Relaxed structures: PtSeTe

Superlattices of PtSeTe and TiSeTe were built with (0001) interfaces. Each has n planes of Pt and then n of Ti, and n was varied. Each stands free: its atoms and lattice relaxed, so the two kinds of layer share one in-plane lattice. The two pure crystals are given unstrained, in the same structure.

TiPtSe2Te2 (P3m1), 1 + 1 superlattice, relaxed in PBEsol (VASP):
{"group": "P3m1", "cell": {"a": 3.767, "c": 11.251}, "sites": [["Pt", "1b", "1/3", "2/3", 0.5074], ["Se", "1c", "2/3", "1/3", 0.1303], ["Se", "1c", "2/3", "1/3", 0.6228], ["Te", "1a", 0, 0, 0.3777], ["Te", "1a", 0, 0, 0.8536], ["Ti", "1b", "1/3", "2/3", 0.0081]]}

TiPtSe2Te2 (P3m1), 2 + 2 superlattice, relaxed in PBEsol (VASP):
{"group": "P3m1", "cell": {"a": 3.775, "c": 22.476}, "sites": [["Pt", "1b", "1/3", "2/3", 0.5141], ["Pt", "1b", "1/3", "2/3", 0.7439], ["Se", "1c", "2/3", "1/3", 0.0541], ["Se", "1c", "2/3", "1/3", 0.3249], ["Se", "1c", "2/3", "1/3", 0.5716], ["Se", "1c", "2/3", "1/3", 0.802], ["Te", "1a", 0, 0, 0.1862], ["Te", "1a", 0, 0, 0.4488], ["Te", "1a", 0, 0, 0.6796], ["Te", "1a", 0, 0, 0.9165], ["Ti", "1b", "1/3", "2/3", 0.2638], ["Ti", "1b", "1/3", "2/3", 0.9945]]}

TiSeTe (P3m1), relaxed in PBEsol (VASP):
{"group": "P3m1", "cell": {"a": 3.573, "c": 6.324}, "sites": [["Se", "1a", 0, 0, 0.2492], ["Te", "1b", "1/3", "2/3", 0.7296], ["Ti", "1c", "2/3", "1/3", 0.0213]]}
